Relaxed structures: In2O3

The amount of Ga in In2O3 was varied, by putting it in place of one In atom in cells of 20 and 10 atoms. In each cell the atoms and the lattice relaxed.

Ga substituting for In in In2O3 (R-3c), 12.5% Ga, relaxed in PBE (VASP):
20
Lattice="-5.517 0 0 -2.7585 4.7778 0 0 -3.1852 -9.7529" pbc="T T T"
In -5.517 0 -9.418
O -4.348 -1.616 -8.614
O -1.984 -0.204 -8.614
O -4.702 1.82 -8.614
In -2.758 1.593 -7.705
In -2.758 -1.593 -6.997
O -0.809 -1.767 -6.116
O -3.582 0.183 -6.116
O -6.643 1.584 -6.116
In -5.517 0 -5.203
In -2.758 1.593 -4.513
O -1.628 -0.008 -3.631
O -4.71 1.414 -3.631
O -7.454 3.372 -3.631
In -5.517 3.185 -2.756
In -5.517 0 -2.007
O -3.505 -0.052 -1.18
O -6.478 1.768 -1.18
O -3.81 3.061 -1.18
Ga -2.758 1.593 -0.307

Ga substituting for In in In2O3 (R-3c), 25% Ga, relaxed in PBE (VASP):
10
Lattice="-5.4549 0 0 -2.7275 4.7241 0 2.7275 -1.5747 -4.8157" pbc="T T T"
In -2.727 1.575 -4.467
O -1.562 -0.032 -3.668
O -4.702 1.369 -3.668
O -1.918 3.387 -3.668
In -5.455 3.149 -2.763
In 0 0 -2.005
O -3.454 -0.049 -1.187
O -0.958 1.758 -1.187
O -3.771 3.016 -1.187
Ga -2.727 1.575 -0.279
